Relaxed structures: Ba2ZrTiO6

In Ba2ZrTiO6 at 5 GPa, every Ti atom was replaced by Sn or Pb. Each began in the structure of Ba2ZrTiO6, and the atoms and the lattice relaxed at 5 GPa within its symmetry.

Ba2ZrSnO6 (Fm-3m), at 5 GPa, relaxed in PBE (Quantum ESPRESSO):
{"group": "Fm-3m", "cell": {"a": 8.303}, "sites": [["Ba", "8c", 0.25, 0.25, 0.25], ["O", "24e", 0, 0, 0.249], ["Sn", "4a", 0, 0, 0], ["Zr", "4b", 0, 0, 0.5]]}

Ba2ZrPbO6 (Fm-3m), at 5 GPa, relaxed in PBE (Quantum ESPRESSO):
{"group": "Fm-3m", "cell": {"a": 8.442}, "sites": [["Ba", "8c", 0.25, 0.25, 0.25], ["O", "24e", 0, 0, 0.2544], ["Pb", "4a", 0, 0, 0], ["Zr", "4b", 0, 0, 0.5]]}
